Computed properties of AuAg6In2 (C2/m)

The starting structure is a calculated one from the Alexandria database (agm005713930).

We optimised the atoms and lattice with plane-wave r2SCAN in our DFT code, keeping the symmetry. For comparison we relaxed it with PBEsol (our DFT code), the machine-learned potential PET-OMat-S and GAM (VASP).

Computing times, on virtual CPUs of a shared AMD EPYC server
Method | k-points | One run
r2SCAN (our DFT code) | 8×8×4 | 2.2 min on 1 CPU
PBEsol (our DFT code) | 8×8×4 | 90 s on 1 CPU
GAM (VASP) | 8×8×4 | not given
r2SCAN+SOC (our DFT code) | 8×8×4 | 4.7 min on 16 CPUs
HSE06 (our DFT code) | 8×8×4 | 2.9 min on 8 CPUs
PET-OMat-S | n/a | under 1 s on 1 CPU
One run is the wall time to compute the 9-atom cell from scratch, at fixed geometry with those k-points, plus any analysis of its bands, orbitals and charges, which differs between methods.

GAM is a nonseparable gradient functional of the Minnesota family, made for molecules, including those with transition metals. The density of states is a broadened average over interpolated bands, and can be 20% or more from the value at the Fermi level itself.

The crystal is monoclinic (C2/m). Its primitive cell in fractional coordinates:
a, b, c = 5.172, 5.172, 8.945 Å; α, β, γ = 108.8°, 108.8°, 47.15°
Ag 0.0081 0.0081 0.6654
Ag 0.9919 0.9919 0.3346
Ag 0.3293 0.3293 0.1122
Ag 0.6707 0.6707 0.8878
Ag 0.3346 0.3346 0.4491
Ag 0.6654 0.6654 0.5509
In 0.3399 0.3399 0.7779
In 0.6601 0.6601 0.2221
Au 0 0 0

Property | r2SCAN | PBEsol | PET-OMat-S | GAM
Formation energy (eV/atom) | −0.079 | −0.088 | −0.083 | −0.076
Volume per atom (Å³) | 18.25 | 17.64 | 18.88 | 19.93
Bulk modulus (GPa) | 97 | 111 | 86 | n/a
Density of states within 0.4 eV of E_F (states/eV per atom) | 0.27 | 0.28 | n/a | 0.29
Shear modulus (GPa) | 25 | 27 | 19 | n/a
Debye temperature from elasticity (K) | 192 | 201 | 170 | n/a

It has no band gap in r2SCAN. It has none in HSE06 either.

At 0 K, PBEsol finds no imaginary vibration at the zone centre.